Relaxed structures: GaAlP2

In GaAlP2, every Ga atom was replaced by B or In. Each began in the structure of GaAlP2, and the atoms and the lattice relaxed within its symmetry.

InAlP2 (R3m), held on the lattice of GaAlP2, relaxed in PBEsol (VASP):
{"group": "R3m", "cell": {"a": 3.858, "c": 18.9}, "sites": [["Al", "3a", 0, 0, 0.9987], ["In", "3a", 0, 0, 0.5015], ["P", "3a", 0, 0, 0.1188], ["P", "3a", 0, 0, 0.6309]]}
